Relaxed structures: TiRuGe

In TiRuGe, one Ge atom in 8 was replaced by Si or Zn. All runs used one cell of 24 atoms, in which the atoms and the lattice relaxed.

Si substituting for Ge in TiRuGe (P4/nmm), 1 in 8, relaxed in PBEsol (Quantum ESPRESSO):
{"group": "I4mm", "cell": {"a": 7.872, "c": 12.117}, "sites": [["Ge", "2a", 0, 0, 0.6344], ["Ge", "4b", 0, 0.5, 0.1338], ["Ge", "8c", 0.2494, 0.2494, 0.3671], ["Ru", "8d", 0, 0.2496, 0.0009], ["Ru", "8d", 0, 0.2497, 0.5005], ["Si", "2a", 0, 0, 0.1238], ["Ti", "2a", 0, 0, 0.3514], ["Ti", "2a", 0, 0, 0.8563], ["Ti", "4b", 0, 0.5, 0.3554], ["Ti", "8c", 0.2485, 0.2485, 0.1454]]}

Zn substituting for Ge in TiRuGe (P4/nmm), 1 in 8, relaxed in PBEsol (Quantum ESPRESSO):
{"group": "I4mm", "cell": {"a": 7.932, "c": 12.046}, "sites": [["Ge", "2a", 0, 0, 0.6338], ["Ge", "4b", 0, 0.5, 0.1332], ["Ge", "8c", 0.2496, 0.2496, 0.3663], ["Ru", "8d", 0, 0.2497, 0.4998], ["Ru", "8d", 0, 0.2503, 0.9997], ["Ti", "2a", 0, 0, 0.3601], ["Ti", "2a", 0, 0, 0.8586], ["Ti", "4b", 0, 0.5, 0.3571], ["Ti", "8c", 0.2497, 0.2497, 0.1417], ["Zn", "2a", 0, 0, 0.1364]]}
